Relaxed structures: Pb7S2Se5

In Pb7S2Se5, one S atom in 6 was replaced by P, I or Bi. All runs used one cell of 42 atoms, in which the atoms and the lattice relaxed.

Pb7S2Se5 (C2/m), relaxed in r2SCAN (our DFT code):
{"group": "C2/m", "cell": {"a": 7.493, "b": 4.328, "c": 24.858, "beta": 95.8}, "sites": [["Pb", "2d", 0, 0.5, 0.5], ["Pb", "4i", 0.0729, 0, 0.2186], ["Pb", "4i", 0.1424, 0.5, 0.9271], ["Pb", "4i", 0.2118, 0, 0.6355], ["S", "4i", 0.1441, 0, 0.4321], ["Se", "2a", 0, 0, 0], ["Se", "4i", 0.0695, 0.5, 0.7086], ["Se", "4i", 0.2152, 0.5, 0.1457]]}

Pb7S2Se5 (C2/m), relaxed in PBEsol (our DFT code):
{"group": "C2/m", "cell": {"a": 7.401, "b": 4.275, "c": 24.561, "beta": 95.81}, "sites": [["Pb", "2d", 0, 0.5, 0.5], ["Pb", "4i", 0.0729, 0, 0.2188], ["Pb", "4i", 0.1424, 0.5, 0.9271], ["Pb", "4i", 0.2117, 0, 0.6352], ["S", "4i", 0.1441, 0, 0.4322], ["Se", "2a", 0, 0, 0], ["Se", "4i", 0.0694, 0.5, 0.7084], ["Se", "4i", 0.2153, 0.5, 0.1458]]}

Pb7S2Se5 (C2/m), relaxed in rev-vdW-DF2 (CP2K):
{"group": "C2/m", "cell": {"a": 7.585, "b": 4.381, "c": 25.171, "beta": 95.8}, "sites": [["Pb", "2d", 0, 0.5, 0.5], ["Pb", "4i", 0.0728, 0, 0.2185], ["Pb", "4i", 0.1424, 0.5, 0.9272], ["Pb", "4i", 0.2119, 0, 0.6357], ["S", "4i", 0.144, 0, 0.4321], ["Se", "2a", 0, 0, 0], ["Se", "4i", 0.0696, 0.5, 0.7087], ["Se", "4i", 0.2152, 0.5, 0.1456]]}

P substituting for S in Pb7S2Se5 (C2/m), 1 in 6, relaxed in r2SCAN (our DFT code):
42
Lattice="-6.4834 -3.7432 -0.0122 -0.0113 -7.4667 -0.0061 2.1961 1.2679 24.7271" pbc="T T T"
Se -4.33 -7.476 -0.009
Se -0.013 -7.466 -0.003
Se -2.167 -3.738 0.003
Pb -4.326 -4.984 1.79
Pb -0.008 -4.974 1.796
Pb -2.158 -1.25 1.796
Se -4.333 -9.959 3.591
Se -2.166 -6.226 3.597
Se -0.002 -2.488 3.592
Pb -4.321 -7.47 5.408
Pb -0.004 -7.461 5.414
Pb -2.157 -3.732 5.414
Se -2.185 -8.701 7.185
Se -4.302 -4.97 7.192
Se -0.002 -4.996 7.191
Pb -2.152 -6.211 9.038
Pb -4.302 -2.488 9.038
Pb 0.01 -2.481 9.034
S -4.354 -7.439 10.643
S -2.126 -3.714 10.65
S 0.017 -0.038 10.655
Pb -4.374 -5.012 12.391
Pb 0.025 -4.881 12.403
Pb -2.061 -1.268 12.403
S -4.315 -9.95 14.026
S -2.149 -6.216 14.032
P 0.016 -2.478 14.045
Pb -4.361 -7.432 15.649
Pb -2.083 -3.689 15.66
Pb 0.02 -0.048 15.661
Se -4.313 -4.977 17.532
Se 0.015 -4.942 17.542
Se -2.119 -1.246 17.542
Pb -2.144 -6.208 19.278
Pb -4.295 -2.483 19.278
Pb 0.025 -2.472 19.275
Se -4.29 -7.461 21.124
Se 0.019 -7.439 21.13
Se -2.144 -3.724 21.124
Pb -2.142 -8.696 22.894
Pb -4.296 -4.967 22.895
Pb 0.024 -4.961 22.9

P substituting for S in Pb7S2Se5 (C2/m), 1 in 6, relaxed in PBEsol (our DFT code):
42
Lattice="-6.4051 -3.698 -0.0111 -0.0164 -7.3675 -0.0055 2.1669 1.2511 24.463" pbc="T T T"
Se -4.28 -7.377 -0.01
Se -6.404 -3.697 -0.01
Se -2.14 -3.688 0.002
Pb -4.276 -4.921 1.774
Pb -0.011 -4.91 1.78
Pb -2.134 -1.234 1.78
Se -2.141 -6.142 3.561
Se -4.265 -2.462 3.561
Se -0.001 -2.453 3.559
Pb -4.274 -7.373 5.356
Pb -2.133 -3.684 5.361
Pb 0.007 0.004 5.367
Se -2.153 -8.587 7.118
Se -4.257 -4.91 7.123
Se -0.001 -4.92 7.123
Pb 0.007 -2.449 8.945
Pb -2.132 -6.133 8.952
Pb -4.253 -2.459 8.952
S -4.288 -7.353 10.538
S -2.109 -3.67 10.546
S 0.017 -0.018 10.549
Pb -4.319 -4.946 12.262
Pb 0.013 -4.832 12.268
Pb -2.054 -1.252 12.268
S -4.267 -9.82 13.871
S -2.125 -6.134 13.876
P 0.012 -2.446 13.894
Pb -4.315 -7.343 15.482
Pb -2.071 -3.648 15.487
Pb 0.013 -0.046 15.493
Se -4.258 -4.911 17.334
Se 0.011 -4.886 17.342
Se -2.102 -1.226 17.342
Pb -2.128 -6.131 19.071
Pb -4.249 -2.456 19.071
Pb 0.019 -2.442 19.068
Se -4.247 -7.365 20.892
Se 0.011 -7.344 20.897
Se -2.116 -3.674 20.893
Pb -4.249 -4.906 22.651
Pb 0.015 -4.896 22.656
Pb -2.109 -1.217 22.656

P substituting for S in Pb7S2Se5 (C2/m), 1 in 6, relaxed in rev-vdW-DF2 (CP2K):
42
Lattice="-6.5641 -3.7898 -0.0083 -0.0136 -7.5559 -0.0042 2.212 1.2771 25.0715" pbc="T T T"
Se -4.386 -7.564 -0.006
Se -2.193 -3.782 0.007
Se -0.001 0 0.003
Pb -4.38 -5.045 1.818
Pb -0.009 -5.034 1.822
Pb -2.185 -1.264 1.822
Se -2.195 -6.3 3.648
Se -4.374 -2.525 3.648
Se -0.003 -2.518 3.642
Pb -4.377 -7.56 5.483
Pb -0.007 -7.551 5.488
Pb -2.186 -3.778 5.488
Se -2.21 -8.807 7.286
Se -0.003 -5.05 7.291
Se -4.363 -5.035 7.292
Pb -2.183 -6.288 9.161
Pb -4.358 -2.52 9.161
Pb 0.007 -2.512 9.155
S -4.403 -7.54 10.795
S -2.162 -3.764 10.8
S 0.012 -0.028 10.804
Pb -4.425 -5.071 12.567
Pb 0.015 -4.959 12.571
Pb -2.108 -1.281 12.571
S -4.379 -10.073 14.227
S -2.184 -6.296 14.231
P 0.008 -2.511 14.245
Pb -4.423 -7.53 15.881
Pb -2.124 -3.742 15.885
Pb 0.01 -0.05 15.89
Se -4.374 -5.041 17.785
Se 0.005 -5.012 17.791
Se -2.159 -1.264 17.791
Pb -2.184 -6.29 19.556
Pb -4.36 -2.521 19.556
Pb 0.013 -2.508 19.55
Se -4.358 -7.558 21.426
Se 0.005 -7.535 21.43
Se -2.178 -3.773 21.424
Pb -2.182 -8.807 23.22
Pb -4.36 -5.034 23.22
Pb 0.011 -5.026 23.224

I substituting for S in Pb7S2Se5 (C2/m), 1 in 6, relaxed in r2SCAN (our DFT code):
42
Lattice="-6.5089 -3.7579 0.024 0.0315 -7.5704 0.012 2.1012 1.2131 24.8631" pbc="T T T"
Se -4.319 -7.552 0.031
Se -2.16 -3.777 0.026
Se -0.001 -0.001 0.007
Pb -4.335 -5.032 1.846
Pb 0.014 -5.05 1.835
Pb -2.176 -1.258 1.835
Se -2.158 -6.305 3.615
Se -4.349 -2.511 3.615
Se 0.001 -2.529 3.6
Pb -4.334 -7.563 5.409
Pb 0.015 -7.578 5.397
Pb -2.173 -3.784 5.399
Se 0.002 -5.058 7.195
Se -4.346 -5.039 7.208
Se -2.188 -1.264 7.195
Pb -2.175 -6.309 8.948
Pb -4.361 -2.523 8.948
Pb -0.014 -2.538 8.989
S -4.377 -7.541 10.683
S -2.158 -3.775 10.662
S -0.02 -0.056 10.659
Pb -2.402 -8.702 12.303
Pb -0.006 -5.336 12.291
Pb -4.133 -4.916 12.29
S -4.348 -10.089 14.122
S -2.18 -6.328 14.11
I -0.029 -2.546 14.107
Pb -4.168 -7.693 16.007
Pb -0.015 -7.37 15.995
Pb -2.394 -3.912 16.008
Se -4.431 -5.088 17.711
Se -0.03 -5.011 17.692
Se -2.164 -1.315 17.692
Pb -2.207 -6.33 19.581
Pb -0.045 -2.555 19.595
Pb -4.395 -2.541 19.581
Se -4.369 -7.591 21.312
Se -0.028 -7.595 21.3
Se -2.228 -3.816 21.301
Pb -0.045 -5.085 23.146
Pb -2.236 -1.29 23.146
Pb -4.396 -5.067 23.156

I substituting for S in Pb7S2Se5 (C2/m), 1 in 6, relaxed in PBEsol (our DFT code):
42
Lattice="-6.4247 -3.7093 0.0228 0.0319 -7.4739 0.0114 2.0766 1.1989 24.55" pbc="T T T"
Se -4.263 -7.456 0.036
Se -2.131 -3.728 0.032
Se 0 -0.001 0.013
Pb -4.28 -4.968 1.813
Pb 0.016 -4.985 1.801
Pb -2.147 -1.24 1.801
Se -2.13 -6.224 3.577
Se -4.292 -2.478 3.577
Se 0.001 -2.497 3.559
Pb -4.277 -7.465 5.336
Pb 0.016 -7.482 5.324
Pb -2.145 -3.736 5.326
Se -2.134 -8.718 7.126
Se -4.284 -4.971 7.124
Se 0.003 -5 7.114
Pb -2.146 -6.229 8.846
Pb -4.305 -2.489 8.846
Pb -0.013 -2.505 8.863
S -2.11 -3.715 10.543
S -0.025 -0.073 10.537
S -4.338 -7.44 10.56
Pb -2.345 -8.605 12.139
Pb -0.006 -5.239 12.128
Pb -4.1 -4.865 12.134
S -2.154 -6.242 13.946
I -0.026 -2.513 13.941
S -4.288 -9.964 13.958
Pb -4.106 -7.593 15.788
Pb -0.01 -7.27 15.777
Pb -2.366 -3.863 15.785
Se -4.386 -5.029 17.493
Se -0.026 -4.932 17.479
Se -2.122 -1.302 17.479
Pb -2.174 -6.247 19.308
Pb -4.334 -2.505 19.308
Pb -0.042 -2.521 19.349
Se -4.305 -7.496 21.049
Se -0.024 -7.491 21.038
Se -2.201 -3.768 21.039
Pb -0.04 -5.017 22.84
Pb -2.202 -1.273 22.84
Pb -4.337 -5.001 22.85

I substituting for S in Pb7S2Se5 (C2/m), 1 in 6, relaxed in rev-vdW-DF2 (CP2K):
42
Lattice="-6.5913 -3.8055 0.021 0.0289 -7.6611 0.0105 2.1372 1.2339 25.1758" pbc="T T T"
Se -4.376 -7.645 0.032
Se -2.188 -3.823 0.027
Se -0.001 -0.001 0.011
Pb 0.013 -5.111 1.848
Pb -2.203 -1.272 1.848
Pb -4.39 -5.094 1.858
Se 0.001 -2.559 3.648
Se -2.187 -6.381 3.662
Se -4.403 -2.542 3.662
Pb -0.015 -0.008 5.447
Pb -4.39 -7.653 5.468
Pb -2.201 -3.83 5.458
Se -2.186 -8.939 7.301
Se -4.4 -5.1 7.3
Se 0.003 -5.118 7.291
Pb -2.201 -6.386 9.058
Pb -4.415 -2.552 9.058
Pb -0.012 -2.566 9.089
S -4.436 -7.634 10.825
S -2.174 -3.815 10.811
S -0.022 -0.058 10.804
Pb -0.005 -5.368 12.442
Pb -4.203 -4.986 12.447
Pb -2.406 -8.82 12.453
S -4.399 -10.214 14.31
S -2.208 -6.397 14.299
I -0.024 -2.573 14.294
Pb -4.217 -7.78 16.196
Pb -0.01 -7.457 16.186
Pb -2.418 -3.956 16.194
Se -4.486 -5.149 17.931
Se -0.024 -5.064 17.918
Se -2.181 -1.327 17.918
Pb -2.227 -6.402 19.81
Pb -4.441 -2.566 19.81
Pb -0.039 -2.582 19.839
Se -4.418 -7.68 21.579
Se -0.023 -7.681 21.568
Se -2.249 -3.858 21.57
Pb -4.443 -5.124 23.435
Pb -0.037 -5.14 23.426
Pb -2.253 -1.302 23.426

Bi substituting for S in Pb7S2Se5 (C2/m), 1 in 6, relaxed in r2SCAN (our DFT code):
42
Lattice="-6.5147 -3.7613 -0.0022 0.0004 -7.5232 -0.0011 2.178 1.2574 24.8204" pbc="T T T"
Se -4.346 -7.524 0.022
Se -2.172 -3.762 0.035
Se -0.003 -0.002 0.024
Pb -4.344 -5.016 1.8
Pb -0.002 -5.01 1.801
Pb -2.167 -1.258 1.801
Se -2.172 -6.271 3.611
Se -4.345 -2.508 3.611
Se -0.004 -2.51 3.594
Pb -4.336 -7.522 5.391
Pb 0.005 -7.518 5.392
Pb -2.171 -3.761 5.393
Se -2.191 -8.766 7.179
Se -4.33 -5.007 7.186
Se 0 -5.038 7.181
Pb -2.164 -6.261 8.963
Pb -4.333 -2.505 8.963
Pb 0.007 -2.504 9.034
S -4.395 -7.492 10.622
S -2.126 -3.735 10.627
S 0.001 -0.061 10.625
Pb -2.228 -8.719 12.317
Pb 0.023 -5.094 12.318
Pb -4.259 -4.967 12.321
S -2.172 -6.268 14.093
S -4.342 -2.509 14.093
Bi 0.001 -2.507 14.12
Pb -4.231 -7.584 15.828
Pb 0.004 -7.396 15.829
Pb -2.269 -3.818 15.843
Se -4.38 -5.037 17.695
Se 0 -4.963 17.704
Se -2.127 -1.28 17.704
Pb -2.168 -6.265 19.449
Pb -4.338 -2.507 19.449
Pb 0.004 -2.506 19.413
Se -4.33 -7.528 21.273
Se 0.002 -7.509 21.274
Se -2.174 -3.763 21.267
Pb -2.17 -8.773 23.028
Pb -4.336 -5.011 23.028
Pb 0.004 -5.016 23.03

Bi substituting for S in Pb7S2Se5 (C2/m), 1 in 6, relaxed in PBEsol (our DFT code):
42
Lattice="-6.4356 -3.7156 -0.001 -0.0007 -7.43 -0.0005 2.148 1.2402 24.5118" pbc="T T T"
Se -4.291 -7.431 0.016
Se -2.146 -3.716 0.026
Se 0 0 0.017
Pb -4.29 -4.953 1.788
Pb 0 -4.953 1.788
Pb -2.144 -1.238 1.788
Se 0 -2.477 3.55
Se -4.291 -9.905 3.558
Se -2.144 -6.193 3.558
Pb -4.288 -7.427 5.337
Pb -2.143 -3.714 5.341
Pb 0.005 0.001 5.338
Se -2.154 -8.661 7.091
Se 0.003 -4.964 7.091
Se -4.281 -4.948 7.093
Pb -2.143 -6.186 8.878
Pb -4.284 -2.478 8.878
Pb 0.004 -2.474 8.916
S -4.331 -7.406 10.489
S -2.1 -3.689 10.49
S 0.001 -0.047 10.49
Pb -2.232 -8.613 12.171
Pb 0.004 -5.056 12.171
Pb -4.203 -4.903 12.167
S -2.144 -6.191 13.901
S -4.288 -2.476 13.901
Bi 0.001 -2.476 13.939
Pb -4.182 -7.496 15.642
Pb -0.003 -7.303 15.643
Pb -2.252 -3.777 15.647
Se -4.339 -4.981 17.466
Se 0.002 -4.899 17.467
Se -2.097 -1.264 17.467
Pb -2.148 -6.189 19.202
Pb -4.289 -2.481 19.202
Pb -0.002 -2.478 19.2
Se -4.281 -7.436 20.998
Se -0.001 -7.419 20.998
Se -2.151 -3.719 20.997
Pb -4.29 -4.953 22.746
Pb -0.001 -4.953 22.752
Pb -2.145 -1.239 22.752

Bi substituting for S in Pb7S2Se5 (C2/m), 1 in 6, relaxed in rev-vdW-DF2 (CP2K):
42
Lattice="-6.5979 -3.8093 0.0026 0.0022 -7.6224 0.0013 2.1918 1.2655 25.1324" pbc="T T T"
Se -4.398 -7.621 0.025
Se -2.199 -3.811 0.032
Se 0 -0.001 0.022
Pb -4.399 -5.081 1.83
Pb 0 -5.08 1.829
Pb -2.198 -1.272 1.829
Se 0 -2.541 3.638
Se -2.197 -6.352 3.65
Se -4.399 -2.539 3.65
Pb -4.395 -7.621 5.462
Pb 0.003 -7.621 5.461
Pb -2.2 -3.812 5.464
Se -2.208 -8.885 7.268
Se -4.389 -5.075 7.266
Se 0.002 -5.095 7.267
Pb -2.199 -6.346 9.082
Pb -4.395 -2.543 9.082
Pb -0.001 -2.542 9.129
S -4.441 -7.601 10.759
S -2.154 -3.785 10.754
S -0.004 -0.048 10.757
Pb -2.291 -8.833 12.48
Pb 0.005 -5.193 12.479
Pb -4.313 -5.031 12.481
S -4.402 -10.163 14.27
S -2.201 -6.355 14.269
Bi -0.005 -2.544 14.296
Pb -4.294 -7.692 16.049
Pb -0.008 -7.498 16.048
Pb -2.311 -3.876 16.049
Se -4.451 -5.111 17.929
Se -0.002 -5.038 17.924
Se -2.164 -1.295 17.924
Pb -2.21 -6.353 19.703
Pb -4.406 -2.549 19.703
Pb -0.008 -2.546 19.684
Se -4.398 -7.631 21.541
Se -0.007 -7.619 21.54
Se -2.212 -3.819 21.544
Pb -2.208 -8.897 23.332
Pb -4.405 -5.084 23.327
Pb -0.008 -5.088 23.331
